Relaxed structures: HfZr2TiO8

In HfZr2TiO8, every Ti atom was replaced by Si, Ge or Nb. Each began in the structure of HfZr2TiO8, and the atoms and the lattice relaxed within its symmetry.

HfZr2NbO8 (Pmm2), relaxed in PBEsol (VASP):
{"group": "Pmm2", "cell": {"a": 3.564, "b": 3.564, "c": 10.214}, "sites": [["Hf", "1a", 0, 0, 0.9971], ["Nb", "1d", 0.5, 0.5, 0.7507], ["O", "1b", 0, 0.5, 0.0984], ["O", "1b", 0, 0.5, 0.3527], ["O", "1b", 0, 0.5, 0.6069], ["O", "1b", 0, 0.5, 0.8486], ["O", "1c", 0.5, 0, 0.1455], ["O", "1c", 0.5, 0, 0.3995], ["O", "1c", 0.5, 0, 0.6533], ["O", "1c", 0.5, 0, 0.8953], ["Zr", "1a", 0, 0, 0.5029], ["Zr", "1d", 0.5, 0.5, 0.2492]]}
